Relaxed structures: RhBi4

Films of RhBi4 with (110) faces were cut to different thicknesses. Each has the bulk's composition, and bare surfaces. Indices refer to the conventional cell of the ordered crystal (C2/m). On the tetragonal axes of the simpler crystal in which Rh and Bi aren't told apart, (110) is of the type {100}. The in-plane lattice was held at the bulk's, and all atoms relaxed.

RhBi4 (P4/nbm), relaxed in PBEsol:
{"group": "P4/nbm", "origin": 2, "cell": {"a": 6.638, "c": 6.021}, "sites": [["Bi", "8m", 0.0747, 0.5747, 0.2489], ["Rh", "2a", 0.25, 0.25, 0]]}

The (110) surface of RhBi4 (P4/nbm), 6.6 Å film, relaxed in r2SCAN:
10
Lattice="6.1555 0 0 0 6.6772 0 0 0 18.6506" pbc="T T F"
Bi 0.967 2.116 6.518
Bi 5.19 4.561 6.517
Rh 0 0 7.961
Bi 4.656 2.217 8.617
Bi 1.5 4.46 8.618
Bi 1.499 1.121 10.033
Bi 4.656 5.556 10.033
Rh 0 3.339 10.69
Bi 5.189 1.222 12.133
Bi 0.965 5.455 12.133

The (110) surface of RhBi4 (P4/nbm), 6.6 Å film, relaxed in PBEsol:
10
Lattice="6.0207 0.0001 0 0.0002 6.6375 0 0 0 18.6506" pbc="T T F"
Bi 0.986 2.103 6.557
Bi 5.042 4.534 6.554
Rh 0.002 0 7.946
Bi 4.515 2.191 8.648
Bi 1.506 4.446 8.652
Bi 1.505 1.128 10.003
Bi 4.515 5.51 9.999
Rh 6.019 3.319 10.705
Bi 5.035 1.216 12.094
Bi 0.979 5.422 12.096

The (110) surface of RhBi4 (P4/nbm), 13.3 Å film, relaxed in r2SCAN:
20
Lattice="6.1555 0 0 0 6.6772 0 0 0 25.2884" pbc="T T F"
Bi 1.004 2.117 6.536
Bi 5.152 4.56 6.536
Rh 0 0 7.956
Bi 4.647 2.231 8.695
Bi 1.508 4.446 8.695
Bi 1.545 1.241 9.869
Bi 4.61 5.437 9.869
Rh 0 3.339 10.961
Bi 4.642 1.186 12.131
Bi 1.514 5.492 12.131
Bi 1.514 2.153 13.157
Bi 4.642 4.524 13.157
Rh 0 0 14.328
Bi 4.61 2.098 15.419
Bi 1.545 4.579 15.419
Bi 1.508 1.107 16.593
Bi 4.647 5.57 16.593
Rh 0 3.339 17.332
Bi 5.152 1.221 18.752
Bi 1.004 5.456 18.752

The (110) surface of RhBi4 (P4/nbm), 13.3 Å film, relaxed in PBEsol:
20
Lattice="6.0207 0.0001 0 0.0002 6.6375 0 0 0 25.2884" pbc="T T F"
Bi 1.014 2.101 6.573
Bi 5.008 4.536 6.573
Rh 0 0 7.955
Bi 4.522 2.221 8.725
Bi 1.499 4.416 8.725
Bi 1.522 1.219 9.888
Bi 4.499 5.419 9.888
Rh 0 3.319 10.982
Bi 4.526 1.163 12.115
Bi 1.495 5.475 12.116
Bi 1.495 2.156 13.173
Bi 4.526 4.482 13.173
Rh 0 0 14.307
Bi 4.498 2.1 15.401
Bi 1.522 4.537 15.401
Bi 1.498 1.098 16.563
Bi 4.522 5.54 16.563
Rh 0 3.319 17.333
Bi 5.007 1.218 18.715
Bi 1.013 5.42 18.715

The (110) surface of RhBi4 (P4/nbm), 19.9 Å film, relaxed in r2SCAN:
30
Lattice="6.1555 0 0 0 6.6772 0 0 0 31.9262" pbc="T T F"
Bi 1.009 2.12 6.525
Bi 5.146 4.557 6.524
Rh 0 0 7.942
Bi 4.641 2.23 8.675
Bi 1.514 4.447 8.675
Bi 1.541 1.235 9.85
Bi 4.614 5.443 9.85
Rh 0 3.339 10.937
Bi 4.651 1.18 12.125
Bi 1.504 5.497 12.125
Bi 1.521 2.156 13.128
Bi 4.635 4.522 13.128
Rh 0 0 14.276
Bi 4.637 2.142 15.466
Bi 1.519 4.535 15.466
Bi 1.519 1.196 16.46
Bi 4.637 5.481 16.46
Rh 0 3.339 17.65
Bi 4.635 1.183 18.798
Bi 1.521 5.494 18.798
Bi 1.504 2.159 19.801
Bi 4.651 4.519 19.801
Rh 0 0 20.989
Bi 4.614 2.104 22.077
Bi 1.542 4.573 22.077
Bi 1.515 1.109 23.251
Bi 4.641 5.568 23.251
Rh 0 3.339 23.984
Bi 5.147 1.218 25.402
Bi 1.009 5.459 25.402

The (110) surface of RhBi4 (P4/nbm), 19.9 Å film, relaxed in PBEsol:
30
Lattice="6.0207 0.0001 0 0.0002 6.6375 0 0 0 31.9262" pbc="T T F"
Bi 1.017 2.105 6.583
Bi 5.004 4.533 6.583
Rh 0 0 7.965
Bi 4.514 2.219 8.729
Bi 1.506 4.419 8.729
Bi 1.52 1.214 9.889
Bi 4.5 5.424 9.889
Rh 0 3.319 10.979
Bi 4.534 1.163 12.134
Bi 1.486 5.474 12.134
Bi 1.505 2.153 13.159
Bi 4.516 4.484 13.159
Rh 0 0 14.293
Bi 4.522 2.147 15.458
Bi 1.499 4.49 15.458
Bi 1.499 1.172 16.468
Bi 4.522 5.466 16.468
Rh 0 3.319 17.634
Bi 4.516 1.166 18.767
Bi 1.505 5.472 18.767
Bi 1.486 2.155 19.792
Bi 4.535 4.482 19.792
Rh 0 0 20.947
Bi 4.5 2.105 22.037
Bi 1.521 4.533 22.037
Bi 1.507 1.1 23.197
Bi 4.514 5.538 23.198
Rh 0 3.319 23.961
Bi 5.004 1.214 25.343
Bi 1.017 5.424 25.343
